Hexagonal LaCeCu2Si2 from first principles

This crystal was derived from CeCuSi (P63/mmc) by making a 2 + 2 superlattice of Ce and La (0001) planes.

How was it computed?
We optimised the atoms and lattice with plane-wave PBEsol in our DFT code, keeping the symmetry. We then ran r2SCAN (GPAW) on the result. For comparison we relaxed it with the machine-learned potential MACE-MPA-0.

Computing times, on virtual CPUs of a shared AMD EPYC server
Method | k-points | One run
PBEsol (our DFT code) | 8×8×2 | 2.7 min on 2 CPUs
r2SCAN (GPAW) | 8×8×2 | not given
TASK (VASP) | 8×8×2 | not given
MACE-MPA-0 | n/a | under 1 s on 1 CPU
One run is the wall time to compute the 12-atom cell from scratch, at fixed geometry with those k-points, plus any analysis of its bands, orbitals and charges, which differs between methods.

Bulk LaCeCu2Si2 (2 + 2 superlattice) was computed with parallel spins. At its relaxed geometry under PBEsol, the lower of two antiparallel starts ends within 15 meV per magnetic atom, so the true order is left open.

Where are the atoms?
data_LaCeCu2Si2
_symmetry_space_group_name_H-M 'P-6m2'
_symmetry_Int_Tables_number 187
_cell_length_a 4.142
_cell_length_b 4.142
_cell_length_c 16.026
_cell_angle_alpha 90
_cell_angle_beta 90
_cell_angle_gamma 120
loop_
_atom_site_label
_atom_site_fract_x
_atom_site_fract_y
_atom_site_fract_z
Si1 0.3333 0.6667 0.2622
Si2 0.6667 0.3333 0
Si3 0.6667 0.3333 0.5
Cu1 0.3333 0.6667 0
Cu2 0.3333 0.6667 0.5
Cu3 0.6667 0.3333 0.2625
La1 0 0 0.1286
Ce1 0 0 0.3789

What is known of its stability?
At 0 K, PBEsol finds no imaginary vibration at the zone centre.

What does the calculation predict?
Property | PBEsol | MACE-MPA-0 | r2SCAN
Formation energy (eV/atom) | −0.576 | −0.594 | n/a
Spin moment per atom (μB) | 0.13 | n/a | 0.15
Volume per atom (Å³) | 19.84 | 20.74 | n/a
Bulk modulus (GPa) | 92 | 69 | n/a

It has no band gap in PBEsol. r2SCAN in our DFT code has no result, as it didn't converge within the allowed steps.